Relaxed structures: Cd5S3SeTe

Hydrostatic pressure was applied to Cd5S3SeTe. The atoms and the lattice relaxed at each pressure.

Cd5S3SeTe (R3m), at 2 GPa, relaxed in r2SCAN (VASP):
{"group": "R3m", "cell": {"a": 3.934, "c": 48.735}, "sites": [["Cd", "3a", 0, 0, 0.2074], ["Cd", "3a", 0, 0, 0.3948], ["Cd", "3a", 0, 0, 0.6033], ["Cd", "3a", 0, 0, 0.7956], ["Cd", "3a", 0, 0, 0.999], ["S", "3a", 0, 0, 0.3009], ["S", "3a", 0, 0, 0.697], ["S", "3a", 0, 0, 0.9048], ["Se", "3a", 0, 0, 0.0957], ["Te", "3a", 0, 0, 0.5015]]}

Cd5S3SeTe (R3m), at 2 GPa, relaxed in PBEsol (VASP):
{"group": "R3m", "cell": {"a": 3.885, "c": 48.445}, "sites": [["Cd", "3a", 0, 0, 0.2078], ["Cd", "3a", 0, 0, 0.3945], ["Cd", "3a", 0, 0, 0.6035], ["Cd", "3a", 0, 0, 0.7954], ["Cd", "3a", 0, 0, 0.999], ["S", "3a", 0, 0, 0.3009], ["S", "3a", 0, 0, 0.6969], ["S", "3a", 0, 0, 0.9049], ["Se", "3a", 0, 0, 0.0956], ["Te", "3a", 0, 0, 0.5015]]}

Cd5S3SeTe (R3m), at 4 GPa, relaxed in r2SCAN (VASP):
{"group": "R3m", "cell": {"a": 3.904, "c": 48.363}, "sites": [["Cd", "3a", 0, 0, 0.001], ["Cd", "3a", 0, 0, 0.2044], ["Cd", "3a", 0, 0, 0.3967], ["Cd", "3a", 0, 0, 0.6053], ["Cd", "3a", 0, 0, 0.7926], ["S", "3a", 0, 0, 0.0951], ["S", "3a", 0, 0, 0.303], ["S", "3a", 0, 0, 0.6991], ["Se", "3a", 0, 0, 0.9043], ["Te", "3a", 0, 0, 0.4985]]}

Cd5S3SeTe (R3m), at 4 GPa, relaxed in PBEsol (VASP):
{"group": "R3m", "cell": {"a": 3.855, "c": 48.089}, "sites": [["Cd", "3a", 0, 0, 0.2078], ["Cd", "3a", 0, 0, 0.3945], ["Cd", "3a", 0, 0, 0.6035], ["Cd", "3a", 0, 0, 0.7954], ["Cd", "3a", 0, 0, 0.9989], ["S", "3a", 0, 0, 0.3009], ["S", "3a", 0, 0, 0.6969], ["S", "3a", 0, 0, 0.9049], ["Se", "3a", 0, 0, 0.0956], ["Te", "3a", 0, 0, 0.5015]]}

Cd5S3SeTe (R3m), at 8 GPa, relaxed in r2SCAN (VASP):
{"group": "R3m", "cell": {"a": 3.852, "c": 47.738}, "sites": [["Cd", "3a", 0, 0, 0.001], ["Cd", "3a", 0, 0, 0.2043], ["Cd", "3a", 0, 0, 0.3967], ["Cd", "3a", 0, 0, 0.6053], ["Cd", "3a", 0, 0, 0.7926], ["S", "3a", 0, 0, 0.0951], ["S", "3a", 0, 0, 0.303], ["S", "3a", 0, 0, 0.6991], ["Se", "3a", 0, 0, 0.9044], ["Te", "3a", 0, 0, 0.4985]]}

Cd5S3SeTe (R3m), at 8 GPa, relaxed in PBEsol (VASP):
{"group": "R3m", "cell": {"a": 3.805, "c": 47.484}, "sites": [["Cd", "3a", 0, 0, 0.0011], ["Cd", "3a", 0, 0, 0.2045], ["Cd", "3a", 0, 0, 0.3965], ["Cd", "3a", 0, 0, 0.6056], ["Cd", "3a", 0, 0, 0.7922], ["S", "3a", 0, 0, 0.0951], ["S", "3a", 0, 0, 0.3031], ["S", "3a", 0, 0, 0.6991], ["Se", "3a", 0, 0, 0.9044], ["Te", "3a", 0, 0, 0.4984]]}
